Crystal record: Ti2NbTa3N6 (R3)

Ti2NbTa3N6 was built from Ti2NbMo3N6 (R3; itself made from MoN by substitution) by replacing Mo by Ta.

r2SCAN: meta-GGA DFT (our DFT code), gave the structure
PBEsol: plane-wave DFT (our DFT code), relaxed for itself

Computing times, on virtual CPUs of a shared AMD EPYC server
Method | k-points | One run
r2SCAN (our DFT code) | 8×8×8 | 2.4 min on 1 CPU
PBEsol (our DFT code) | 8×8×8 | 61 s on 1 CPU
MS-PBEl (VASP) | 8×8×8 | not given
r2SCAN+SOC (our DFT code) | 8×8×8 | 2.9 min on 2 CPUs
HSE06 (our DFT code) | 8×8×8 | 1.8 min on 8 CPUs
One run is the wall time to compute the 12-atom cell from scratch, at fixed geometry with those k-points, plus any analysis of its bands, orbitals and charges, which differs between methods.

The resistivity is only the part that phonons cause in a perfect, ordered crystal, by the Boltzmann equation with harmonic phonons and no thermal expansion. In tests, half of 74 compounds measured 1.1 to 2 times r2SCAN's value, or 1.2 to 2.1 times PBEsol's, in part from their defects. A quarter measured more, carbides often several times as much, and a few about a third less than was computed. Spin-orbit coupling is left out, and can matter with Ta: in tests with Ta, W, Re, Ir and Pt, leaving it out put the resistivity 4 to 36% low. The mean over directions is the inverse of the mean conductivity, and is near a polycrystal's value.

Property | r2SCAN | PBEsol
Formation energy (eV/atom) | −1.257 | −1.297
Volume per atom (Å³) | 10.47 | 10.30
Resistivity from phonons at 300 K (mean over directions), in μΩ cm | n/a | 20.6
Bulk modulus (GPa) | n/a | 324

It has no band gap in r2SCAN, and the states at the Fermi level are mainly Ta d and Ti d. It has none in HSE06 either.

At 0 K, r2SCAN finds an imaginary vibration in a supercell of 96 atoms, which may only come from too few k-points, though PBEsol finds no imaginary vibration in a supercell of 768 atoms.

data_Ti2NbTa3N6
_symmetry_space_group_name_H-M 'R3'
_symmetry_Int_Tables_number 146
_cell_length_a 5.055
_cell_length_b 5.055
_cell_length_c 17.037
_cell_angle_alpha 90
_cell_angle_beta 90
_cell_angle_gamma 120
loop_
_atom_site_label
_atom_site_fract_x
_atom_site_fract_y
_atom_site_fract_z
N1 0.3292 0.3335 0.249
N2 0.001 0.3379 0.0843
Ti1 0 0 0.3347
Ti2 0 0 0.4985
Nb1 0 0 0.0003
Ta1 0 0 0.8334
Ta2 0 0 0.1678
Ta3 0 0 0.6653